LiCrW2O8 (C2/c)

The starting structure is Materials Project mp-1191127.

VASP relaxed the atoms and the lattice in PBE+U, with PBE PAW potentials (Li_sv, O, Cr_pv, W_sv), a 520 eV cutoff, Gaussian smearing of 0.05 eV, U = 3.7 eV on Cr d, U = 6.2 eV on W d and 3×3×5 k-points along the computed cell's own vectors. r2SCAN was run once at that geometry, with no U, from the same starting spins. Its potential for Cr has the 3p shell in the core. The spins are collinear and spin–orbit coupling is left out, so no moment has an orbital part. An atom's moment is the part within a sphere round it, so the atoms' moments needn't add up to the cell's. In a test, such moments on V to Ni lay typically 0.2 to 0.4 μB from measured ordered moments. In a test, a search of spin orders like the one below ended with antiparallel spins for three in four known antiferromagnets, and with parallel ones for seven in eight ferromagnets.

Computing times, on virtual CPUs of a shared server
Method | k-points | Work | Runs | Total CPU time
PBE+U (VASP) | 3×3×5 | 1 cell of 24 atoms, relaxed | 3 | 50 min
r2SCAN (VASP) | 3×3×5 | 1 cell of 24 atoms, fixed geometry | 1 | 36 min
A total includes any relaxation, mostly from another method's geometry, and further runs for band edges, spin states, other properties or references, whose cells and meshes can differ.

The PBE+U formation energy is against the pure elements, each relaxed by the same method but with no U on Cr or W. It includes the fitted corrections of Wang et al. (2021) that the Materials Project uses: −0.687 eV for each O, −1.999 eV for each Cr and −4.438 eV for each W. In a test on known compounds, such values lay typically 0.05 eV per atom from measured enthalpies, and over 0.18 in one case of ten. It doesn't show whether the crystal is stable against other compounds.

The crystal is monoclinic (C2/c). Its 24-atom cell in POSCAR format:
LiCrW2O8
1.0
4.6909 -5.7399 -0.0097
4.6909 5.7399 -0.0097
-0.0907 0 5.0195
Li O Cr W
2 16 2 4
Direct
0.84 0.16 0.75
0.16 0.84 0.25
0.4242 0.3036 0.4183
0.6964 0.5758 0.0817
0.5758 0.6964 0.5817
0.3036 0.4242 0.9183
0.5643 0.201 0.9131
0.799 0.4357 0.5869
0.4357 0.799 0.0869
0.201 0.5643 0.4131
0.9027 0.8049 0.445
0.1951 0.0973 0.055
0.0973 0.1951 0.555
0.8049 0.9027 0.945
0.0713 0.6833 0.892
0.3167 0.9287 0.608
0.9287 0.3167 0.108
0.6833 0.0713 0.392
0.6767 0.3233 0.25
0.3233 0.6767 0.75
0.3383 0.1641 0.7426
0.8359 0.6617 0.7574
0.6617 0.8359 0.2574
0.1641 0.3383 0.2426

Spin moments in μB, in the same order of atoms:
PBE+U: 0.00 0.00 −0.01 −0.01 −0.01 −0.01 −0.02 −0.02 −0.02 −0.02 0.00 0.00 0.00 0.00 −0.02 −0.02 −0.02 −0.02 2.91 2.91 0.04 0.04 0.04 0.04
r2SCAN: 0.00 0.00 0.00 0.00 0.00 0.00 −0.01 −0.01 −0.01 −0.01 0.00 0.00 0.00 0.00 −0.01 −0.01 −0.01 −0.01 2.84 2.84 0.05 0.05 0.05 0.05

Property | Method and value
Net spin moment of the 24-atom cell | PBE+U gives 6.00 μB, r2SCAN gives 5.98 μB
Formation energy | PBE+U gives −2.290 eV/atom
Volume | PBE+U gives 11.26 Å³ per atom

In PBE+U the state given has parallel spins, and a gap at the computed k-points. Its spins started with sizes of 4 μB on Cr and 0.6 μB on W. The crystal was first relaxed from a start with parallel spins, and one other pattern of signs was then tried at that geometry. The first state is the one given. The other had antiparallel spins that cancel, and lay within 1 meV per atom of Cr of it, above or below. So small a difference leaves the true order open. The relaxation kept the symmetry of the atoms and their starting spins. Any distortions of under 0.02 Å were then averaged out.